Relaxed structures: SnSiC2

One point defect at a time was put into SnSiC2: Si vacancy; Si-on-Sn antisite; Si interstitial. The perfect cell has 32 atoms. Its lattice was held, and the atoms relaxed.

A neutral Si vacancy in SnSiC2 (P63mc), 32-atom cell, relaxed in PBE (doubtful: the cell, or its vacuum, may be too small for this result):
31
Lattice="6.6835 0 0 -3.3417 5.788 0 0 0 11.0459" pbc="T T T"
C 1.636 3.908 0.046
C 2.445 5.309 0.046
Sn 3.267 0.042 1.982
Sn 4.993 2.904 2.07
Sn 1.627 2.997 2.094
Sn 3.23 5.772 2.094
C -0.005 1.931 2.917
C 3.296 1.965 2.915
C -1.726 4.843 2.915
C 1.584 4.872 3.063
Si 0.049 1.9 4.815
Si 3.358 1.92 4.787
Si -1.656 4.812 4.787
Si 1.7 4.805 4.881
C -1.635 2.872 5.336
C 0.02 5.775 5.366
C 1.718 2.83 5.458
C -3.264 5.777 5.458
Sn -1.548 2.822 7.518
Sn 0.261 5.636 7.519
Sn 1.856 2.662 7.759
Sn -3.049 5.741 7.759
C 5.227 0.922 8.407
C 0.143 3.692 8.407
C 3.483 3.776 8.455
C 2.102 0.715 8.901
C 2.973 0.211 10.013
Si 4.791 0.968 10.221
Si -0.115 4.047 10.221
Si 3.376 3.837 10.281
C 4.983 2.91 10.895

A neutral Si-on-Sn antisite in SnSiC2 (P63mc), 32-atom cell, relaxed in PBE:
{"group": "P3m1", "cell": {"a": 6.683, "c": 11.046}, "sites": [["C", "1a", 0, 0, 0.2657], ["C", "1b", "1/3", "2/3", 0.5073], ["C", "1b", "1/3", "2/3", 0.9877], ["C", "1c", "2/3", "1/3", 0.7642], ["C", "3d", 0.0015, 0.5008, 0.2685], ["C", "3d", 0.1808, 0.3615, 0.7582], ["C", "3d", 0.3328, 0.1664, 0.984], ["C", "3d", 0.3333, 0.1666, 0.4879], ["Si", "1a", 0, 0, 0.4353], ["Si", "1b", "1/3", "2/3", 0.6919], ["Si", "1c", "2/3", "1/3", 0.9328], ["Si", "3d", 0.0012, 0.5006, 0.4396], ["Si", "3d", 0.1694, 0.3387, 0.931], ["Sn", "1b", "1/3", "2/3", 0.1887], ["Sn", "3d", 0.333, 0.1665, 0.6873], ["Sn", "3d", 0.3336, 0.1668, 0.1883]]}

A neutral Si interstitial in SnSiC2 (P63mc), 32-atom cell, relaxed in PBE:
33
Lattice="6.6835 0 0 -3.3417 5.788 0 0 0 11.0459" pbc="T T T"
Sn 1.707 2.915 1.978
Sn 4.971 2.863 1.976
Sn -0.058 5.754 2.042
Sn 3.295 5.767 1.975
C 3.333 1.901 2.897
C -1.74 4.783 2.9
C 1.643 4.83 2.897
C 0.054 1.96 2.973
Si 0.902 1.17 4.511
Si -0.206 3.089 4.512
Si 3.318 1.886 4.772
Si -1.696 4.808 4.791
Si 1.623 4.825 4.772
C 3.366 0.014 5.4
C 1.686 2.903 5.363
C 4.844 2.947 5.402
C 3.304 5.615 5.402
Sn 3.342 0 7.565
Sn 1.65 2.882 7.57
Sn 4.988 2.883 7.558
Sn 3.32 5.773 7.558
C 1.653 0.948 8.409
C 5.006 0.961 8.422
C 3.321 3.847 8.417
C -0.024 3.852 8.409
Si 1.657 0.951 10.269
Si 4.993 0.954 10.273
Si 3.324 3.849 10.267
Si -0.019 3.854 10.269
C 6.664 0 10.829
C 1.657 2.887 10.832
C 5.002 2.878 10.829
C -0.021 5.776 10.86
